Computed properties of Ti2SnS6 (P-31m)

Ti2SnS6 was modelled from SnS2 (P-3m1) by replacing 66.7% of the Sn by Ti in an ordered pattern.

The geometry is from r2SCAN+D3(BJ) (VASP, 450 eV cutoff) under symmetry constraints. Single-point runs followed with LAK (VASP) and all-electron LDA (VWN) (FLEUR). Values from rev-vdW-DF2 (VASP) follow a separate relaxation.

Computing times, on virtual CPUs of a shared Intel Xeon server
Method | k-points | One run
r2SCAN+D3(BJ) (VASP) | 6×6×6 | not given
rev-vdW-DF2 (VASP) | 6×6×6 | not given
LDA (VWN) (FLEUR) | 6×6×6 | 5.9 min on 4 CPUs
LAK (VASP) | 6×6×6 | not given
One run is the wall time to compute the 9-atom cell from scratch, at fixed geometry with those k-points, plus any analysis of its bands, orbitals and charges, which differs between methods.

The formation energy's elemental references include the S8 molecule. The density of states is a broadened average over interpolated bands, and can be 20% or more from the value at the Fermi level itself.

Trigonal, P-31m (No. 162), with a = 6.077 Å, c = 5.782 Å
S 6k (0, 0.3473, 0.246)
Ti 2c (1/3, 2/3, 0)
Sn 1a (0, 0, 0)

Band gap (eV): r2SCAN+D3(BJ) gives 0.33, rev-vdW-DF2 gives 0.00, LAK gives 0.58, LDA (VWN) gives 0.00
Formation energy (eV/atom): r2SCAN+D3(BJ) gives −1.176, rev-vdW-DF2 gives −1.078
Volume per atom (Å³): r2SCAN+D3(BJ) gives 20.55, rev-vdW-DF2 gives 20.32
Density of states within 0.4 eV of E_F (states/eV per atom): rev-vdW-DF2 gives 0.23, LDA (VWN) gives 0.24

In r2SCAN+D3(BJ) the gap is indirect; the valence edge is mainly S p; the conduction edge is mainly Ti d and Sn s. Local-orbital LDA in the program CP2K disagrees on the volume per atom, giving 18.83 Å³.

At 0 K, r2SCAN+D3(BJ) finds no imaginary vibration at the zone centre. Its r2SCAN+D3(BJ) energy of mixing from SnS2 and TiS2 in the P-3m1 structure is +71 meV/atom.